Relaxed structures: Sc2Mn2CSi2

In Sc2Mn2CSi2, one Sc atom in 10 was replaced by Ti or Nb. All runs used one cell of 35 atoms, in which the atoms and the lattice relaxed.

Sc2Mn2CSi2 (I4/mmm), spin-polarized, relaxed in r2SCAN:
{"group": "I4/mmm", "cell": {"a": 3.796, "c": 13.51}, "sites": [["C", "2a", 0, 0, 0], ["Mn", "4c", 0, 0.5, 0], ["Sc", "4e", 0, 0, 0.1701], ["Si", "4e", 0, 0, 0.3819]]}

Ti substituting for Sc in Sc2Mn2CSi2 (I4/mmm), 1 in 10, spin-polarized, relaxed in r2SCAN:
{"group": "I4", "cell": {"a": 8.471, "c": 13.46}, "sites": [["C", "2a", 0, 0, 0.3947], ["C", "8c", 0.1004, 0.7006, 0.9002], ["Mn", "4b", 0, 0.5, 0.3987], ["Mn", "8c", 0.0989, 0.2002, 0.9016], ["Mn", "8c", 0.1, 0.2008, 0.3995], ["Sc", "2a", 0, 0, 0.5682], ["Sc", "8c", 0.0976, 0.6998, 0.7296], ["Sc", "8c", 0.0999, 0.7011, 0.0713], ["Si", "2a", 0, 0, 0.0272], ["Si", "2a", 0, 0, 0.7824], ["Si", "8c", 0.0993, 0.7001, 0.5175], ["Si", "8c", 0.0996, 0.7046, 0.2788], ["Ti", "2a", 0, 0, 0.236]]}

Ti substituting for Sc in Sc2Mn2CSi2 (I4/mmm), 1 in 10, spin-polarized, relaxed in PBEsol:
{"group": "I4", "cell": {"a": 8.421, "c": 13.247}, "sites": [["C", "2a", 0, 0, 0.397], ["C", "8c", 0.0998, 0.6999, 0.9003], ["Mn", "4b", 0, 0.5, 0.3992], ["Mn", "8c", 0.0998, 0.1999, 0.3989], ["Mn", "8c", 0.0999, 0.1996, 0.9013], ["Sc", "2a", 0, 0, 0.5691], ["Sc", "8c", 0.098, 0.6991, 0.7296], ["Sc", "8c", 0.0992, 0.7011, 0.0713], ["Si", "2a", 0, 0, 0.0232], ["Si", "2a", 0, 0, 0.7841], ["Si", "8c", 0.0993, 0.7005, 0.516], ["Si", "8c", 0.0995, 0.7044, 0.281], ["Ti", "2a", 0, 0, 0.2344]]}

Nb substituting for Sc in Sc2Mn2CSi2 (I4/mmm), 1 in 10, spin-polarized, relaxed in r2SCAN:
{"group": "I4", "cell": {"a": 8.472, "c": 13.534}, "sites": [["C", "2a", 0, 0, 0.3968], ["C", "8c", 0.1034, 0.7027, 0.9004], ["Mn", "4b", 0, 0.5, 0.3987], ["Mn", "8c", 0.0948, 0.2004, 0.9016], ["Mn", "8c", 0.1022, 0.2009, 0.3995], ["Nb", "2a", 0, 0, 0.2346], ["Sc", "2a", 0, 0, 0.5679], ["Sc", "8c", 0.0978, 0.6999, 0.7293], ["Sc", "8c", 0.1005, 0.7022, 0.0718], ["Si", "2a", 0, 0, 0.029], ["Si", "2a", 0, 0, 0.7801], ["Si", "8c", 0.0992, 0.7007, 0.5196], ["Si", "8c", 0.0995, 0.7051, 0.2763]]}

Nb substituting for Sc in Sc2Mn2CSi2 (I4/mmm), 1 in 10, spin-polarized, relaxed in PBEsol:
{"group": "I4", "cell": {"a": 8.417, "c": 13.266}, "sites": [["C", "2a", 0, 0, 0.3978], ["C", "8c", 0.0997, 0.7, 0.9006], ["Mn", "4b", 0, 0.5, 0.3992], ["Mn", "8c", 0.0998, 0.1997, 0.9016], ["Mn", "8c", 0.0998, 0.2001, 0.3991], ["Nb", "2a", 0, 0, 0.2317], ["Sc", "2a", 0, 0, 0.5697], ["Sc", "8c", 0.0977, 0.6986, 0.7298], ["Sc", "8c", 0.0988, 0.7017, 0.0717], ["Si", "2a", 0, 0, 0.0236], ["Si", "2a", 0, 0, 0.7839], ["Si", "8c", 0.099, 0.7006, 0.5157], ["Si", "8c", 0.0997, 0.7043, 0.2803]]}
